Computed properties of Hf3S3TeSe2 (P31m)

This crystal was built from SnSSe (P3m1; itself made from SnSe2 by substitution) by replacing Sn by Hf, then replacing 33.3% of the Se by Te in an ordered pattern.

Method
Structure relaxed by PBE+D3(BJ) in the program VASP. Also run on that structure: the hybrid HSE06@PBE (GPAW) and GLLB-SC (GPAW).

Computing times, on virtual CPUs of a shared server
Method | k-points | One run
PBE+D3(BJ) (VASP) | 5×6×6 | not given
GLLB-SC (GPAW) | 5×6×6 | 6.2 min on 2 CPUs
HSE06@PBE (GPAW) | 3×3×3 | 2.7 min on 2 CPUs
One run is the wall time to compute the 9-atom cell from scratch, at fixed geometry with those k-points, plus any analysis of its bands, orbitals and charges, which differs between methods.

The HSE06@PBE k-mesh misses a band edge, which was reached by a step of 0.54 eV along the PBE+D3(BJ) bands. Spin-orbit coupling is left out of the properties listed below, though the crystal holds Te. The formation energy's elemental references include the S8 molecule.

Structure
The crystal is trigonal (P31m). Its primitive cell in POSCAR format:
Hf3S3TeSe2
1.0
0 0 -6.085
5.5294 3.1924 0
0 -6.3848 0
S Te Se Hf
3 1 2 3
Direct
0.245 0.0028 0.6694
0.245 0.3333 0.3306
0.245 0.6639 0
0.7078 0.3333 0
0.7502 0.6667 0.6667
0.7502 0 0.3333
0.019 0.9956 0
0.019 0.3333 0.6623
0.019 0.6711 0.3377

Hf has 3 S at 2.53 to 2.54, 2 Se at 2.67 and 1 Te at 2.87 Å.

Properties
Property | Method and value
Band gap (eV) | PBE+D3(BJ) gives 0.24, HSE06@PBE gives 0.95, GLLB-SC gives 0.80
Formation energy (eV/atom) | PBE+D3(BJ) gives −1.420
Volume per atom (Å³) | PBE+D3(BJ) gives 23.87
Harmonic-mean electron mass (m_e) | GLLB-SC gives 0.542
Harmonic-mean hole mass (m_e) | GLLB-SC gives 0.31

Stability
Its PBE+D3(BJ) energy of mixing from HfSSe and HfSTe in the P3m1 structure is +6 meV/atom.